Relaxed structures: IrRh7

In IrRh7, one Ir atom in 4 was replaced by Co or Ni. All runs used one cell of 32 atoms, in which the atoms and the lattice relaxed.

IrRh7 (Fm-3m), relaxed in PBEsol:
{"group": "Fm-3m", "cell": {"a": 7.572}, "sites": [["Ir", "4b", 0, 0, 0.5], ["Rh", "4a", 0, 0, 0], ["Rh", "24d", 0, 0.25, 0.25]]}

Co substituting for Ir in IrRh7 (Fm-3m), 1 in 4, spin-polarized, relaxed in PBEsol:
{"group": "Pm-3m", "cell": {"a": 7.554}, "sites": [["Co", "1b", 0.5, 0.5, 0.5], ["Ir", "3d", 0, 0, 0.5], ["Rh", "1a", 0, 0, 0], ["Rh", "3c", 0, 0.5, 0.5], ["Rh", "12i", 0, 0.2501, 0.2501], ["Rh", "12j", 0.2512, 0.2512, 0.5]]}

Co substituting for Ir in IrRh7 (Fm-3m), 1 in 4, spin-polarized, relaxed in r2SCAN:
{"group": "Pm-3m", "cell": {"a": 7.596}, "sites": [["Co", "1b", 0.5, 0.5, 0.5], ["Ir", "3d", 0, 0, 0.5], ["Rh", "1a", 0, 0, 0], ["Rh", "3c", 0, 0.5, 0.5], ["Rh", "12i", 0, 0.2501, 0.2501], ["Rh", "12j", 0.2508, 0.2508, 0.5]]}

Ni substituting for Ir in IrRh7 (Fm-3m), 1 in 4, relaxed in PBEsol:
{"group": "Pm-3m", "cell": {"a": 7.553}, "sites": [["Ir", "3d", 0, 0, 0.5], ["Ni", "1b", 0.5, 0.5, 0.5], ["Rh", "1a", 0, 0, 0], ["Rh", "3c", 0, 0.5, 0.5], ["Rh", "12i", 0, 0.25, 0.25], ["Rh", "12j", 0.2507, 0.2507, 0.5]]}

Ni substituting for Ir in IrRh7 (Fm-3m), 1 in 4, relaxed in r2SCAN:
{"group": "Pm-3m", "cell": {"a": 7.591}, "sites": [["Ir", "3d", 0, 0, 0.5], ["Ni", "1b", 0.5, 0.5, 0.5], ["Rh", "1a", 0, 0, 0], ["Rh", "3c", 0, 0.5, 0.5], ["Rh", "12i", 0, 0.25, 0.25], ["Rh", "12j", 0.2507, 0.2507, 0.5]]}
